Relaxed structures: Na2LiCoH6

Films of Na2LiCoH6 with (110) faces were cut to different thicknesses. Each has the bulk's composition, and bare surfaces. The in-plane lattice was held at the bulk's, and all atoms relaxed.

Na2LiCoH6 (Fm-3m), relaxed in r2SCAN (VASP):
{"group": "Fm-3m", "cell": {"a": 6.969}, "sites": [["Co", "4b", 0, 0, 0.5], ["H", "24e", 0, 0, 0.2786], ["Li", "4a", 0, 0, 0], ["Na", "8c", 0.25, 0.25, 0.25]]}

The (110) surface of Na2LiCoH6 (Fm-3m), 4.9 Å film, relaxed in HSE06 (VASP):
20
Lattice="4.9504 0 0 0 7.0009 0 0 0 17.6446" pbc="T T F"
H 1.463 0 6.636
H 3.487 0 6.636
Na 0 1.533 7.62
H 2.475 1.562 7.614
H 2.475 5.439 7.614
Na 0 5.468 7.62
Co 2.475 0 7.748
Li 2.475 3.5 7.701
H 1.083 3.5 8.749
H 3.867 3.5 8.749
H 1.392 0 8.895
H 3.559 0 8.895
Li 0 0 9.943
Co 0 3.5 9.897
H 0 1.938 10.03
Na 2.475 1.968 10.025
Na 2.475 5.033 10.025
H 0 5.063 10.03
H 1.012 3.5 11.009
H 3.939 3.5 11.009

The (110) surface of Na2LiCoH6 (Fm-3m), 4.9 Å film, relaxed in PBEsol (VASP):
20
Lattice="4.9318 0 0 0 6.9746 0 0 0 17.6446" pbc="T T F"
H 1.486 0 6.625
H 3.446 0 6.625
Na 0 1.535 7.632
H 2.466 1.544 7.591
Na 0 5.44 7.632
H 2.466 5.43 7.591
Li 2.466 3.487 7.686
Co 2.466 0 7.763
H 1.091 3.487 8.762
H 3.841 3.487 8.762
H 1.375 0 8.883
H 3.556 0 8.883
Co 0 3.487 9.881
Li 0 0 9.958
Na 2.466 1.952 10.012
Na 2.466 5.022 10.012
H 0 1.943 10.054
H 0 5.032 10.054
H 0.98 3.487 11.02
H 3.952 3.487 11.02

The (110) surface of Na2LiCoH6 (Fm-3m), 4.9 Å film, relaxed in r2SCAN (VASP):
20
Lattice="4.928 0 0 0 6.9692 0 0 0 17.6446" pbc="T T F"
H 1.452 0 6.638
H 3.476 0 6.638
Na 0 1.534 7.634
H 2.464 1.555 7.618
Na 0 5.435 7.634
H 2.464 5.414 7.618
Li 2.464 3.485 7.701
Co 2.464 0 7.752
H 1.084 3.485 8.76
H 3.844 3.485 8.76
H 1.38 0 8.885
H 3.548 0 8.885
Li 0 0 9.944
Co 0 3.485 9.892
H 0 1.929 10.027
Na 2.464 1.95 10.011
H 0 5.04 10.027
Na 2.464 5.019 10.011
H 1.012 3.485 11.006
H 3.916 3.485 11.006

The (110) surface of Na2LiCoH6 (Fm-3m), 7.4 Å film, relaxed in HSE06 (VASP):
30
Lattice="4.9504 0 0 0 7.0009 0 0 0 20.1106" pbc="T T F"
H 1.469 0 6.484
H 3.482 0 6.484
Na 0 1.484 7.528
H 2.475 1.587 7.517
H 2.475 5.414 7.517
Na 0 5.517 7.528
Co 2.475 0 7.604
Li 2.475 3.5 7.863
H 1.35 0 8.715
H 3.6 0 8.715
H 1.059 3.5 8.936
H 3.891 3.5 8.936
Li 0 0 10.055
Na 2.475 1.637 10.055
H 0 1.962 10.055
Co 0 3.5 10.055
H 0 5.039 10.055
Na 2.475 5.364 10.055
H 1.059 3.5 11.175
H 3.891 3.5 11.175
H 1.35 0 11.396
H 3.6 0 11.396
Li 2.475 3.5 12.247
Co 2.475 0 12.506
Na 0 1.484 12.583
H 2.475 1.587 12.593
H 2.475 5.414 12.593
Na 0 5.517 12.583
H 1.469 0 13.627
H 3.482 0 13.627

The (110) surface of Na2LiCoH6 (Fm-3m), 7.4 Å film, relaxed in PBEsol (VASP):
30
Lattice="4.9318 0 0 0 6.9746 0 0 0 20.1106" pbc="T T F"
H 1.489 0 6.473
H 3.443 0 6.473
Na 0 1.488 7.544
H 2.466 1.564 7.491
H 2.466 5.41 7.491
Na 0 5.487 7.544
Co 2.466 0 7.618
Li 2.466 3.487 7.854
H 1.345 0 8.715
H 3.587 0 8.715
H 1.055 3.487 8.945
H 3.877 3.487 8.945
Li 0 0 10.055
Na 2.466 1.635 10.055
H 0 1.954 10.055
Co 0 3.487 10.055
H 0 5.021 10.055
Na 2.466 5.34 10.055
H 1.055 3.487 11.166
H 3.877 3.487 11.166
H 1.345 0 11.396
H 3.587 0 11.396
Li 2.466 3.487 12.256
Co 2.466 0 12.493
Na 0 1.488 12.567
H 2.466 1.564 12.62
H 2.466 5.41 12.62
Na 0 5.487 12.567
H 1.489 0 13.638
H 3.443 0 13.638

The (110) surface of Na2LiCoH6 (Fm-3m), 7.4 Å film, relaxed in r2SCAN (VASP):
30
Lattice="4.928 0 0 0 6.9692 0 0 0 20.1106" pbc="T T F"
H 1.458 0 6.494
H 3.47 0 6.494
Na 0 1.486 7.549
H 2.464 1.577 7.529
H 2.464 5.392 7.529
Na 0 5.484 7.549
Co 2.464 0 7.617
Li 2.464 3.485 7.855
H 1.345 0 8.72
H 3.583 0 8.72
H 1.059 3.485 8.944
H 3.869 3.485 8.944
Li 0 0 10.055
Na 2.464 1.634 10.055
H 0 1.95 10.055
Co 0 3.485 10.055
H 0 5.02 10.055
Na 2.464 5.335 10.055
H 1.059 3.485 11.166
H 3.869 3.485 11.166
H 1.345 0 11.391
H 3.583 0 11.391
Li 2.464 3.485 12.256
Co 2.464 0 12.494
Na 0 1.486 12.561
H 2.464 1.577 12.581
H 2.464 5.392 12.581
Na 0 5.484 12.561
H 1.458 0 13.617
H 3.47 0 13.617

The (110) surface of Na2LiCoH6 (Fm-3m), 9.9 Å film, relaxed in HSE06 (VASP):
40
Lattice="4.9504 0 0 0 7.0009 0 0 0 22.5765" pbc="T T F"
H 1.468 0 6.535
H 3.483 0 6.535
Na 0 1.49 7.563
H 2.475 1.579 7.556
H 2.475 5.422 7.556
Na 0 5.51 7.563
Co 2.475 0 7.653
Li 2.475 3.5 7.812
H 1.354 0 8.772
H 3.596 0 8.772
H 1.054 3.5 8.85
H 3.897 3.5 8.85
H 0 1.957 10.012
Co 0 3.5 9.976
H 0 5.044 10.012
Li 0 0 10.075
Na 2.475 1.698 10.059
Na 2.475 5.302 10.059
H 1.099 3.5 11.06
H 3.852 3.5 11.06
H 1.377 0 11.517
H 3.574 0 11.517
Na 0 1.802 12.517
Li 2.475 3.5 12.502
Na 0 5.199 12.517
Co 2.475 0 12.6
H 2.475 1.543 12.564
H 2.475 5.457 12.564
H 1.422 0 13.727
H 3.529 0 13.727
H 1.121 3.5 13.804
H 3.83 3.5 13.804
Li 0 0 14.764
Co 0 3.5 14.923
H 0 1.921 15.02
Na 2.475 2.01 15.014
Na 2.475 4.991 15.014
H 0 5.08 15.02
H 1.007 3.5 16.042
H 3.943 3.5 16.042

The (110) surface of Na2LiCoH6 (Fm-3m), 9.9 Å film, relaxed in PBEsol (VASP):
40
Lattice="4.9318 0 0 0 6.9746 0 0 0 22.5765" pbc="T T F"
H 1.489 0 6.526
H 3.443 0 6.526
H 2.466 1.558 7.53
H 2.466 5.417 7.53
Na 0 1.497 7.581
Na 0 5.478 7.581
Co 2.466 0 7.669
Li 2.466 3.487 7.806
H 1.347 0 8.772
H 3.585 0 8.772
H 1.05 3.487 8.857
H 3.882 3.487 8.857
H 0 1.95 10.018
Co 0 3.487 9.974
H 0 5.024 10.018
Li 0 0 10.076
Na 2.466 1.695 10.061
Na 2.466 5.279 10.061
H 1.091 3.487 11.056
H 3.841 3.487 11.056
H 1.375 0 11.52
H 3.557 0 11.52
Na 0 1.792 12.516
Li 2.466 3.487 12.501
Na 0 5.183 12.516
Co 2.466 0 12.602
H 2.466 1.537 12.558
H 2.466 5.437 12.558
H 1.416 0 13.72
H 3.516 0 13.72
H 1.119 3.487 13.804
H 3.813 3.487 13.804
Li 0 0 14.77
Co 0 3.487 14.907
H 0 1.929 15.047
Na 2.466 1.991 14.996
H 0 5.045 15.047
Na 2.466 4.984 14.996
H 0.977 3.487 16.05
H 3.955 3.487 16.05

The (110) surface of Na2LiCoH6 (Fm-3m), 9.9 Å film, relaxed in r2SCAN (VASP):
40
Lattice="4.928 0 0 0 6.9692 0 0 0 22.5765" pbc="T T F"
H 1.454 0 6.538
H 3.474 0 6.538
Na 0 1.492 7.579
H 2.464 1.571 7.563
H 2.464 5.398 7.563
Na 0 5.477 7.579
Co 2.464 0 7.657
Li 2.464 3.485 7.806
H 1.35 0 8.771
H 3.578 0 8.771
H 1.055 3.485 8.862
H 3.873 3.485 8.862
H 0 1.945 10.018
Co 0 3.485 9.98
H 0 5.024 10.018
Li 0 0 10.065
Na 2.464 1.7 10.065
Na 2.464 5.269 10.065
H 1.094 3.485 11.064
H 3.834 3.485 11.064
H 1.37 0 11.512
H 3.558 0 11.512
Na 0 1.784 12.511
Li 2.464 3.485 12.512
Na 0 5.185 12.511
Co 2.464 0 12.596
H 2.464 1.54 12.559
H 2.464 5.43 12.559
H 1.409 0 13.714
H 3.519 0 13.714
H 1.114 3.485 13.806
H 3.814 3.485 13.806
Li 0 0 14.77
Co 0 3.485 14.919
H 0 1.913 15.013
Na 2.464 1.992 14.998
Na 2.464 4.977 14.998
H 0 5.056 15.013
H 1.01 3.485 16.038
H 3.918 3.485 16.038
